Relaxed structures from a DFT study of Sc on Ga's site in Ga2O3 (R-3c)

They can include metastable forms and reference structures, such as a clean host or a free molecule. Learned potentials proposed many of the starting structures, and made any amorphous part.

A periodic cell (Ga31O48Sc), relaxed in DD-RSH-CAM:
80
Lattice="-4.9855 -8.6352 0 -9.971 0 0 -4.9855 -2.8784 -8.9624" pbc="T T T"
Ga -14.954 -8.636 -8.666
Ga -9.97 -8.607 -8.689
Ga -12.435 -4.332 -8.69
Ga -7.501 -4.334 -8.689
O -8.937 -9.996 -7.88
O -14.153 -4.531 -7.879
O -6.815 -2.743 -7.879
O -13.995 -10.067 -7.835
O -11.699 -8.767 -7.838
O -16.672 -8.748 -7.835
O -14.194 -7.089 -7.834
O -9.208 -7.054 -7.846
O -11.473 -5.768 -7.848
O -6.494 -5.751 -7.84
O -9.224 -4.447 -7.846
O -11.711 -2.75 -7.838
Ga -12.456 -7.199 -7.016
Ga -7.477 -7.191 -7.016
Ga -9.973 -2.882 -7.016
Sc -4.983 -2.881 -7.045
Ga -17.421 -10.055 -6.424
Ga -12.492 -10.064 -6.424
Ga -14.949 -5.792 -6.423
Ga -9.969 -5.759 -6.43
O -15.701 -10.206 -5.595
O -10.76 -10.186 -5.567
O -13.225 -8.502 -5.595
O -8.236 -8.507 -5.599
O -15.939 -7.207 -5.594
O -10.95 -7.196 -5.601
O -13.213 -5.889 -5.599
O -8.233 -5.89 -5.602
O -10.725 -4.193 -5.602
O -5.741 -4.231 -5.569
O -13.407 -2.861 -5.567
O -8.458 -2.884 -5.598
Ga -14.954 -8.637 -4.766
Ga -9.975 -8.632 -4.768
Ga -12.454 -4.316 -4.768
Ga -7.477 -4.328 -4.768
Ga -12.461 -7.192 -4.187
Ga -7.48 -7.199 -4.187
Ga -9.965 -2.882 -4.188
Ga -4.983 -2.879 -4.173
O -6.496 -8.636 -3.362
O -14.197 -7.324 -3.361
O -9.217 -7.322 -3.365
O -11.701 -5.624 -3.365
O -8.988 -4.324 -3.366
O -3.999 -4.314 -3.361
O -6.717 -3.013 -3.36
O -9.212 -1.309 -3.361
O -4.232 -1.308 -3.36
O -11.488 -8.629 -3.349
O -6.723 -5.637 -3.349
O -11.694 -3.004 -3.348
Ga -9.969 -5.758 -2.532
Ga -4.977 -5.758 -2.539
Ga -7.479 -1.445 -2.54
Ga -2.493 -1.435 -2.539
Ga -14.954 -8.637 -1.952
Ga -9.978 -8.634 -1.953
Ga -12.454 -4.313 -1.953
Ga -7.474 -4.329 -1.953
O -13.221 -8.767 -1.115
O -8.246 -8.77 -1.143
O -10.73 -7.068 -1.121
O -5.74 -7.075 -1.115
O -8.457 -5.764 -1.12
O -13.437 -5.745 -1.142
O -10.72 -4.449 -1.121
O -5.735 -4.449 -1.123
O -8.225 -2.764 -1.144
O -3.25 -2.751 -1.123
O -10.946 -1.438 -1.114
O -5.964 -1.445 -1.122
Ga -12.462 -7.181 -0.297
Ga -7.49 -7.207 -0.298
Ga -9.954 -2.888 -0.297
Ga -4.983 -2.88 -0.293

A periodic cell (Ga31O48Sc, charge +1, net moment 1 μB), relaxed in DD-RSH-CAM:
80
Lattice="-4.9855 -8.6352 0 -9.971 0 0 -4.9855 -2.8784 -8.9624" pbc="T T T"
Ga -14.975 -8.633 -8.669
Ga -9.969 -8.614 -8.674
Ga -12.418 -4.345 -8.711
Ga -7.505 -4.345 -8.691
O -14.039 -10.091 -7.869
O -11.469 -5.773 -7.851
O -14.134 -4.56 -7.905
O -9.23 -4.452 -7.852
O -6.827 -2.739 -7.88
O -8.973 -10.006 -7.829
O -16.69 -8.755 -7.826
O -11.709 -8.774 -7.824
O -14.195 -7.097 -7.838
O -9.208 -7.057 -7.842
O -6.486 -5.749 -7.832
O -11.744 -2.758 -7.831
Sc -4.977 -2.962 -7.093
Ga -12.454 -7.189 -7.013
Ga -7.479 -7.187 -7.014
Ga -10.016 -2.907 -7.02
Ga -12.645 -10.046 -6.523
Ga -17.445 -10.05 -6.405
Ga -14.948 -5.817 -6.423
Ga -9.957 -5.759 -6.437
O -10.835 -10.041 -5.659
O -15.716 -10.21 -5.597
O -13.25 -8.496 -5.608
O -8.245 -8.496 -5.581
O -15.942 -7.206 -5.586
O -10.942 -7.183 -5.59
O -13.211 -5.889 -5.599
O -8.221 -5.879 -5.597
O -10.718 -4.196 -5.606
O -5.717 -4.208 -5.57
O -8.47 -2.875 -5.617
O -13.443 -2.871 -5.543
Ga -14.963 -8.643 -4.759
Ga -12.422 -4.335 -4.767
Ga -7.466 -4.301 -4.783
Ga -9.925 -8.518 -4.677
Ga -12.469 -7.19 -4.187
Ga -7.444 -7.172 -4.182
Ga -9.96 -2.876 -4.187
Ga -4.876 -2.964 -4.091
O -6.659 -2.934 -3.473
O -11.466 -8.617 -3.359
O -6.49 -8.63 -3.356
O -14.192 -7.331 -3.356
O -11.684 -5.631 -3.362
O -8.96 -4.31 -3.366
O -11.692 -3.01 -3.351
O -9.204 -1.309 -3.366
O -4.232 -1.31 -3.385
O -9.179 -7.304 -3.332
O -6.701 -5.604 -3.343
O -3.956 -4.372 -3.328
Ga -7.464 -1.443 -2.558
Ga -4.97 -5.787 -2.51
Ga -9.961 -5.745 -2.528
Ga -2.48 -1.436 -2.541
Ga -14.943 -8.65 -1.953
Ga -9.981 -8.632 -1.914
Ga -7.476 -4.356 -1.943
Ga -12.445 -4.329 -1.936
O -8.243 -8.784 -1.151
O -8.202 -2.772 -1.178
O -13.213 -8.773 -1.115
O -10.735 -7.067 -1.116
O -5.732 -7.083 -1.11
O -13.437 -5.758 -1.112
O -8.457 -5.774 -1.115
O -10.71 -4.453 -1.121
O -5.736 -4.45 -1.129
O -3.247 -2.757 -1.13
O -5.958 -1.453 -1.129
O -10.939 -1.443 -1.109
Ga -12.464 -7.192 -0.283
Ga -7.484 -7.223 -0.333
Ga -9.939 -2.895 -0.313
Ga -4.976 -2.891 -0.29

A periodic cell (Ga31O48Sc, charge +1, net moment 1 μB), relaxed in HSE06:
80
Lattice="-4.9855 -8.6352 0 -9.971 0 0 -4.9855 -2.8784 -8.9624" pbc="T T T"
Ga -14.949 -8.624 -8.66
Ga -9.986 -8.599 -8.687
Ga -12.45 -4.339 -8.673
Ga -7.519 -4.341 -8.703
O -8.938 -9.986 -7.881
O -16.678 -8.711 -7.857
O -9.214 -7.049 -7.852
O -9.234 -4.448 -7.851
O -6.842 -2.748 -7.902
O -14.006 -10.069 -7.838
O -11.708 -8.775 -7.834
O -14.197 -7.077 -7.826
O -11.479 -5.767 -7.843
O -6.492 -5.726 -7.832
O -14.152 -4.502 -7.835
O -11.728 -2.757 -7.809
Sc -5.043 -2.85 -7.091
Ga -12.459 -7.2 -7.02
Ga -7.482 -7.148 -7.023
Ga -9.965 -2.891 -7.01
Ga -17.351 -9.94 -6.49
Ga -12.51 -10.057 -6.422
Ga -14.94 -5.774 -6.401
Ga -9.981 -5.766 -6.429
O -13.265 -2.865 -5.677
O -15.69 -10.189 -5.603
O -10.751 -10.213 -5.571
O -13.222 -8.502 -5.584
O -8.235 -8.491 -5.611
O -15.94 -7.191 -5.593
O -10.952 -7.209 -5.598
O -13.207 -5.883 -5.587
O -8.245 -5.892 -5.605
O -10.72 -4.201 -5.591
O -8.458 -2.885 -5.598
O -5.735 -4.198 -5.547
Ga -9.967 -8.65 -4.786
Ga -14.958 -8.626 -4.766
Ga -7.509 -4.344 -4.774
Ga -12.401 -4.392 -4.701
Ga -12.457 -7.231 -4.179
Ga -7.482 -7.205 -4.18
Ga -9.961 -2.877 -4.179
Ga -5.104 -2.932 -4.1
O -4.188 -1.4 -3.482
O -6.503 -8.644 -3.366
O -9.225 -7.352 -3.362
O -14.197 -7.334 -3.357
O -6.732 -5.638 -3.351
O -9.003 -4.336 -3.362
O -4.005 -4.312 -3.389
O -11.697 -3.027 -3.356
O -9.224 -1.311 -3.354
O -11.474 -8.661 -3.339
O -11.708 -5.658 -3.342
O -6.786 -3.019 -3.33
Ga -4.987 -5.768 -2.55
Ga -2.498 -1.449 -2.561
Ga -9.969 -5.768 -2.534
Ga -7.51 -1.437 -2.516
Ga -14.975 -8.639 -1.946
Ga -10.006 -8.611 -1.934
Ga -12.454 -4.308 -1.915
Ga -7.497 -4.331 -1.931
O -8.27 -8.782 -1.179
O -13.457 -5.736 -1.155
O -13.235 -8.767 -1.106
O -10.752 -7.064 -1.106
O -5.753 -7.075 -1.115
O -8.473 -5.772 -1.121
O -10.723 -4.444 -1.115
O -5.749 -4.445 -1.131
O -8.24 -2.759 -1.117
O -3.265 -2.75 -1.131
O -10.959 -1.443 -1.115
O -5.965 -1.441 -1.131
Ga -12.496 -7.173 -0.332
Ga -7.506 -7.218 -0.317
Ga -9.969 -2.883 -0.288
Ga -4.999 -2.88 -0.295

A periodic cell (Ga31O48Sc, charge +1, net moment 1 μB), relaxed in DD-RSH-CAM:
80
Lattice="-4.9855 -8.6352 0 -9.971 0 0 -4.9855 -2.8784 -8.9624" pbc="T T T"
Ga -14.945 -8.62 -8.669
Ga -9.981 -8.599 -8.692
Ga -12.445 -4.332 -8.676
Ga -7.521 -4.34 -8.712
O -8.932 -9.989 -7.882
O -16.674 -8.702 -7.864
O -9.213 -7.047 -7.851
O -9.232 -4.45 -7.851
O -6.849 -2.746 -7.904
O -14.005 -10.063 -7.838
O -11.704 -8.775 -7.832
O -14.194 -7.073 -7.825
O -11.479 -5.766 -7.841
O -6.492 -5.722 -7.832
O -14.146 -4.498 -7.829
O -11.717 -2.743 -7.824
Sc -5.057 -2.846 -7.09
Ga -12.456 -7.201 -7.014
Ga -7.48 -7.143 -7.017
Ga -9.966 -2.89 -7.014
Ga -17.336 -9.932 -6.52
Ga -12.517 -10.053 -6.425
Ga -14.939 -5.774 -6.406
Ga -9.981 -5.766 -6.435
O -13.245 -2.871 -5.675
O -15.688 -10.188 -5.608
O -10.752 -10.216 -5.568
O -13.225 -8.5 -5.584
O -8.231 -8.499 -5.613
O -15.939 -7.19 -5.594
O -10.951 -7.211 -5.597
O -13.206 -5.886 -5.584
O -8.245 -5.894 -5.606
O -10.723 -4.203 -5.591
O -8.462 -2.886 -5.599
O -5.735 -4.195 -5.542
Ga -9.966 -8.653 -4.78
Ga -14.961 -8.627 -4.761
Ga -7.513 -4.346 -4.768
Ga -12.39 -4.411 -4.681
Ga -12.458 -7.237 -4.184
Ga -7.481 -7.206 -4.186
Ga -9.961 -2.877 -4.187
Ga -5.118 -2.931 -4.087
O -4.2 -1.397 -3.47
O -6.505 -8.646 -3.367
O -9.222 -7.354 -3.365
O -14.199 -7.335 -3.357
O -6.732 -5.637 -3.351
O -9.005 -4.338 -3.363
O -4.006 -4.311 -3.386
O -11.7 -3.028 -3.36
O -9.227 -1.311 -3.355
O -11.479 -8.663 -3.339
O -11.707 -5.663 -3.338
O -6.795 -3.021 -3.326
Ga -2.503 -1.449 -2.556
Ga -9.967 -5.772 -2.528
Ga -4.987 -5.769 -2.543
Ga -7.515 -1.438 -2.506
Ga -14.979 -8.64 -1.952
Ga -10.007 -8.616 -1.943
Ga -12.455 -4.308 -1.914
Ga -7.498 -4.329 -1.934
O -8.272 -8.782 -1.178
O -13.455 -5.738 -1.154
O -13.239 -8.768 -1.11
O -10.748 -7.061 -1.115
O -5.753 -7.075 -1.113
O -8.472 -5.77 -1.121
O -10.723 -4.443 -1.115
O -5.748 -4.447 -1.13
O -8.243 -2.758 -1.113
O -3.267 -2.75 -1.128
O -10.959 -1.443 -1.115
O -5.968 -1.443 -1.129
Ga -12.489 -7.178 -0.334
Ga -7.507 -7.217 -0.311
Ga -9.968 -2.881 -0.281
Ga -5.002 -2.88 -0.289
